Relaxed structures: LaAgZnAs2

In LaAgZnAs2, one Ag atom in 6 was replaced by Au or Pb. All runs used one cell of 30 atoms, in which the atoms and the lattice relaxed.

Au substituting for Ag in LaAgZnAs2 (P3m1), 1 in 6, relaxed in PBEsol (VASP):
{"group": "P31m", "cell": {"a": 7.432, "c": 13.783}, "sites": [["Ag", "1a", 0, 0, 0.1808], ["Ag", "2b", "1/3", "2/3", 0.1813], ["Ag", "2b", "1/3", "2/3", 0.6825], ["As", "1a", 0, 0, 0.3741], ["As", "1a", 0, 0, 0.8712], ["As", "2b", "1/3", "2/3", 0.3752], ["As", "2b", "1/3", "2/3", 0.8757], ["As", "3c", 0, 0.3339, 0.1258], ["As", "3c", 0, 0.3352, 0.6271], ["Au", "1a", 0, 0, 0.6702], ["La", "3c", 0, 0.6673, 0.5064], ["La", "3c", 0, 0.668, 0.0058], ["Zn", "3c", 0, 0.3336, 0.3126], ["Zn", "3c", 0, 0.3339, 0.8137]]}

Pb substituting for Ag in LaAgZnAs2 (P3m1), 1 in 6, relaxed in PBEsol (VASP):
30
Lattice="7.4485 -0.0669 0.0583 -3.6738 -0.0669 6.4797 0.124 -14.003 0.2147" pbc="T T T"
Ag 5.154 -2.579 0.411
As 0.187 -1.807 0.377
Zn 0.277 -11.609 0.53
La 2.721 -0.259 0.469
As 5.259 -12.243 0.554
Zn 3.357 -11.023 1.571
Ag 1.112 -9.48 1.995
As 3.578 -8.494 1.953
As 1.161 -5.203 2.047
La 6.157 -7.031 2.055
Zn 3.651 -4.441 2.08
Ag 1.455 -2.579 2.546
La -1.038 -0.158 2.546
As 3.967 -1.912 2.626
As 1.526 -12.243 2.709
Pb 4.796 -10.13 4.062
As -0.116 -8.801 4.182
La 2.377 -7.031 4.237
As 4.878 -5.289 4.204
Zn -0.042 -4.399 4.226
Ag -2.24 -2.62 4.719
As 0.236 -1.874 4.708
La 2.726 -0.225 4.732
Zn 0.323 -11.676 4.862
As -2.013 -12.617 5.112
Ag 1.174 -9.547 6.318
As 3.682 -8.868 6.348
La -1.331 -6.987 6.293
As 1.195 -5.27 6.386
Zn 3.683 -4.466 6.434
